SrNd3Ni2O8 (Amm2)

The starting structure is Materials Project mp-1218171.

VASP relaxed the atoms and the lattice in PBE+U, with PBE PAW potentials (O, Ni_pv, Sr_sv, Nd_3), a 520 eV cutoff, Gaussian smearing of 0.05 eV, U = 6.2 eV on Ni d and 4×5×5 k-points along the computed cell's own vectors. r2SCAN was run once at that geometry, with no U, from the same starting spins. The spins are collinear and spin–orbit coupling is left out, so no moment has an orbital part. An atom's moment is the part within a sphere round it, so the atoms' moments needn't add up to the cell's. In a test, such moments on V to Ni lay typically 0.2 to 0.4 μB from measured ordered moments. In a test, a search of spin orders like the one below ended with antiparallel spins for three in four known antiferromagnets, and with parallel ones for seven in eight ferromagnets.

Computing times, on virtual CPUs of a shared Intel Xeon server
Method | k-points | Work | Runs | Total CPU time
PBE+U (VASP) | 4×5×5 | 1 cell of 14 atoms, relaxed | 12 | 5.9 h
r2SCAN (VASP) | 4×5×5 | 1 cell of 14 atoms, fixed geometry | 1 | 32 min
A total includes any relaxation, mostly from another method's geometry, and further runs for band edges, spin states, other properties or references, whose cells and meshes can differ.

A machine-learned potential finds that the relaxed structure, once disturbed, distorts and gains about 9 meV per atom or more. The 4f electrons of Nd are frozen in the core, as in Nd³⁺, so no computed moment includes theirs. By Hund's rules the free ion has 3.27 μB, from spin and orbit together, and a crystal's field can lower that. The PBE+U formation energy is against the pure elements, each relaxed by the same method but with no U on Ni. It includes the fitted corrections of Wang et al. (2021) that the Materials Project uses: −0.687 eV for each O and −2.541 eV for each Ni. In a test on known compounds, such values lay typically 0.05 eV per atom from measured enthalpies, and over 0.18 in one case of ten. It doesn't show whether the crystal is stable against other compounds.

Net spin moment of the 14-atom cell, without the 4f electrons of Nd: PBE+U gives 3.00 μB, r2SCAN gives 3.00 μB
Formation energy: PBE+U gives −2.831 eV/atom
Volume: PBE+U gives 13.00 Å³ per atom

In PBE+U the state given has parallel spins, and a gap at the computed k-points. Its spins started with sizes of 3 μB on Ni. The crystal was first relaxed from a start with parallel spins, and two other patterns of signs were then tried at that geometry. The first state is the one given. The nearest other had antiparallel spins that cancel, and lay within 1 meV per atom of Ni of it, above or below. So small a difference leaves the true order open. The relaxation kept the symmetry of the atoms and their starting spins. Any distortions of under 0.02 Å were then averaged out.

The crystal is orthorhombic (Amm2). Its 14-atom cell in JSON:
{"lattice_angstrom": [[5.3969, 0.0, 0.0], [0.0, 2.6857, 6.2788], [0.0, -2.6857, 6.2788]], "species": ["O", "O", "O", "O", "O", "O", "O", "O", "Ni", "Ni", "Sr", "Nd", "Nd", "Nd"], "fractional": [[0.0, 0.1797, 0.1797], [0.5, 0.6642, 0.6642], [0.5, 0.324, 0.324], [0.0, 0.8243, 0.8243], [0.2406, 0.2545, 0.7549], [0.7594, 0.7549, 0.2545], [0.7594, 0.2545, 0.7549], [0.2406, 0.7549, 0.2545], [0.5, 0.497, 0.497], [0.0, 0.9961, 0.9961], [0.5, 0.8567, 0.8567], [0.0, 0.3632, 0.3632], [0.0, 0.6394, 0.6394], [0.5, 0.1367, 0.1367]]}

Spin moments in μB, without the 4f electrons of Nd, in the same order of atoms:
PBE+U: 0.05 0.00 0.02 0.06 −0.04 −0.04 −0.04 −0.04 1.65 1.39 0.00 0.01 0.01 0.00
r2SCAN: 0.07 0.05 0.05 0.10 0.01 0.01 0.01 0.01 1.46 1.17 0.00 0.00 0.01 0.00